Relaxed structures: C5FeO5

Hydrostatic pressure was applied to C5FeO5. The atoms and the lattice relaxed at each pressure.

C5FeO5 (C2/c), relaxed in r2SCAN+D3(BJ) (our DFT code):
{"group": "C2/c", "cell": {"a": 11.52, "b": 6.652, "c": 9.097, "beta": 108.34}, "sites": [["C", "4e", 0, 0.1043, 0.25], ["C", "8f", 0.085, 0.3035, 0.9159], ["C", "8f", 0.1296, 0.1604, 0.6807], ["Fe", "4e", 0, 0.1636, 0.75], ["O", "4e", 0, 0.2763, 0.25], ["O", "8f", 0.1392, 0.3944, 0.0223], ["O", "8f", 0.2115, 0.1564, 0.6359]]}

C5FeO5 (C2/c), relaxed in rev-vdW-DF2 (VASP):
{"group": "C2/c", "cell": {"a": 11.541, "b": 6.661, "c": 9.123, "beta": 108.22}, "sites": [["C", "4e", 0, 0.1069, 0.75], ["C", "8f", 0.0853, 0.303, 0.4164], ["C", "8f", 0.1299, 0.1594, 0.1802], ["Fe", "4e", 0, 0.1624, 0.25], ["O", "4e", 0, 0.2809, 0.75], ["O", "8f", 0.14, 0.3948, 0.5238], ["O", "8f", 0.2127, 0.1557, 0.1347]]}

C5FeO5 (C2/c), at 1.5 GPa, relaxed in r2SCAN+D3(BJ) (our DFT code):
{"group": "C2/c", "cell": {"a": 11.17, "b": 6.442, "c": 8.77, "beta": 108.59}, "sites": [["C", "4e", 0, 0.1171, 0.75], ["C", "8f", 0.0875, 0.3035, 0.4211], ["C", "8f", 0.1324, 0.1547, 0.177], ["Fe", "4e", 0, 0.1583, 0.25], ["O", "4e", 0, 0.2946, 0.75], ["O", "8f", 0.1427, 0.3991, 0.531], ["O", "8f", 0.2161, 0.1502, 0.1295]]}

C5FeO5 (C2/c), at 1.5 GPa, relaxed in rVV10 (our DFT code):
{"group": "C2/c", "cell": {"a": 11.204, "b": 6.483, "c": 8.801, "beta": 108.46}, "sites": [["C", "4e", 0, 0.1198, 0.25], ["C", "8f", 0.0882, 0.3051, 0.9229], ["C", "8f", 0.1339, 0.1546, 0.6764], ["Fe", "4e", 0, 0.1581, 0.75], ["O", "4e", 0, 0.2978, 0.25], ["O", "8f", 0.1434, 0.4016, 0.0331], ["O", "8f", 0.2184, 0.1505, 0.6288]]}

C5FeO5 (C2/c), at 3 GPa, relaxed in r2SCAN+D3(BJ) (our DFT code):
{"group": "C2/c", "cell": {"a": 10.971, "b": 6.324, "c": 8.604, "beta": 108.89}, "sites": [["C", "4e", 0, 0.124, 0.75], ["C", "8f", 0.0889, 0.3037, 0.4241], ["C", "8f", 0.1339, 0.1517, 0.1753], ["Fe", "4e", 0, 0.1555, 0.25], ["O", "4e", 0, 0.3047, 0.75], ["O", "8f", 0.1445, 0.4023, 0.5361], ["O", "8f", 0.2186, 0.147, 0.1263]]}

C5FeO5 (C2/c), at 3 GPa, relaxed in rVV10 (our DFT code):
{"group": "C2/c", "cell": {"a": 11.026, "b": 6.367, "c": 8.637, "beta": 108.78}, "sites": [["C", "4e", 0, 0.1264, 0.25], ["C", "8f", 0.0896, 0.3052, 0.9258], ["C", "8f", 0.1351, 0.1518, 0.6744], ["Fe", "4e", 0, 0.1554, 0.75], ["O", "4e", 0, 0.3075, 0.25], ["O", "8f", 0.1453, 0.4045, 0.038], ["O", "8f", 0.2203, 0.1473, 0.6253]]}

C5FeO5 (C2/c), at 4.5 GPa, relaxed in r2SCAN+D3(BJ) (our DFT code):
{"group": "C2/c", "cell": {"a": 10.834, "b": 6.236, "c": 8.487, "beta": 109.13}, "sites": [["C", "4e", 0, 0.1292, 0.75], ["C", "8f", 0.0898, 0.3037, 0.4263], ["C", "8f", 0.1348, 0.1493, 0.174], ["Fe", "4e", 0, 0.1533, 0.25], ["O", "4e", 0, 0.3122, 0.75], ["O", "8f", 0.1455, 0.4045, 0.5398], ["O", "8f", 0.22, 0.1442, 0.1236]]}

C5FeO5 (C2/c), at 4.5 GPa, relaxed in rVV10 (our DFT code):
{"group": "C2/c", "cell": {"a": 10.882, "b": 6.281, "c": 8.531, "beta": 109.11}, "sites": [["C", "4e", 0, 0.1313, 0.75], ["C", "8f", 0.0907, 0.3051, 0.428], ["C", "8f", 0.136, 0.1495, 0.1732], ["Fe", "4e", 0, 0.1533, 0.25], ["O", "4e", 0, 0.3148, 0.75], ["O", "8f", 0.1464, 0.4067, 0.5418], ["O", "8f", 0.2217, 0.1447, 0.1228]]}

C5FeO5 (C2/c), at 4.5 GPa, relaxed in rev-vdW-DF2 (VASP):
{"group": "C2/c", "cell": {"a": 10.871, "b": 6.248, "c": 8.522, "beta": 109.3}, "sites": [["C", "4e", 0, 0.132, 0.75], ["C", "8f", 0.0903, 0.303, 0.4271], ["C", "8f", 0.1346, 0.1479, 0.1734], ["Fe", "4e", 0, 0.1518, 0.25], ["O", "4e", 0, 0.317, 0.75], ["O", "8f", 0.1464, 0.4051, 0.5419], ["O", "8f", 0.2202, 0.1427, 0.1219]]}
